Relaxed structures: SnSiC2

In SnSiC2, one Si atom in 9 (site 1 of 3) was replaced by Al, P or Ge. All runs used one cell of 36 atoms, in which the atoms and the lattice relaxed.

Al substituting for Si (site 1 of 3) in SnSiC2 (P3m1), 1 in 9, relaxed in PBEsol (GPAW):
{"group": "P31m", "cell": {"a": 5.772, "c": 16.422}, "sites": [["Al", "1a", 0, 0, 0.1364], ["C", "1a", 0, 0, 0.0156], ["C", "1a", 0, 0, 0.5052], ["C", "2b", "1/3", "2/3", 0.0208], ["C", "2b", "1/3", "2/3", 0.5046], ["C", "3c", 0, 0.3332, 0.6522], ["C", "3c", 0, 0.3516, 0.1705], ["C", "3c", 0, 0.6652, 0.8374], ["C", "3c", 0, 0.6683, 0.3204], ["Si", "1a", 0, 0, 0.6177], ["Si", "2b", "1/3", "2/3", 0.1364], ["Si", "2b", "1/3", "2/3", 0.6174], ["Si", "3c", 0, 0.3364, 0.2844], ["Sn", "3c", 0, 0.3326, 0.7858], ["Sn", "3c", 0, 0.666, 0.9686], ["Sn", "3c", 0, 0.6675, 0.4529]]}

P substituting for Si (site 1 of 3) in SnSiC2 (P3m1), 1 in 9, spin-polarized, relaxed in PBEsol (GPAW):
{"group": "P31m", "cell": {"a": 5.751, "c": 16.325}, "sites": [["C", "1a", 0, 0, 0.026], ["C", "1a", 0, 0, 0.5042], ["C", "2b", "1/3", "2/3", 0.0201], ["C", "2b", "1/3", "2/3", 0.5045], ["C", "3c", 0, 0.3256, 0.1683], ["C", "3c", 0, 0.3336, 0.6525], ["C", "3c", 0, 0.6655, 0.3181], ["C", "3c", 0, 0.668, 0.839], ["P", "1a", 0, 0, 0.1351], ["Si", "1a", 0, 0, 0.6181], ["Si", "2b", "1/3", "2/3", 0.1325], ["Si", "2b", "1/3", "2/3", 0.6181], ["Si", "3c", 0, 0.3304, 0.2852], ["Sn", "3c", 0, 0.3339, 0.7866], ["Sn", "3c", 0, 0.6661, 0.453], ["Sn", "3c", 0, 0.6673, 0.9694]]}

Ge substituting for Si (site 1 of 3) in SnSiC2 (P3m1), 1 in 9, relaxed in PBEsol (GPAW):
{"group": "P31m", "cell": {"a": 5.773, "c": 16.412}, "sites": [["C", "1a", 0, 0, 0.0154], ["C", "1a", 0, 0, 0.5052], ["C", "2b", "1/3", "2/3", 0.0203], ["C", "2b", "1/3", "2/3", 0.5049], ["C", "3c", 0, 0.3332, 0.6524], ["C", "3c", 0, 0.346, 0.1708], ["C", "3c", 0, 0.6659, 0.8373], ["C", "3c", 0, 0.6677, 0.3203], ["Ge", "1a", 0, 0, 0.1338], ["Si", "1a", 0, 0, 0.6181], ["Si", "2b", "1/3", "2/3", 0.1336], ["Si", "2b", "1/3", "2/3", 0.618], ["Si", "3c", 0, 0.3354, 0.2857], ["Sn", "3c", 0, 0.333, 0.7863], ["Sn", "3c", 0, 0.6645, 0.9679], ["Sn", "3c", 0, 0.6671, 0.4539]]}
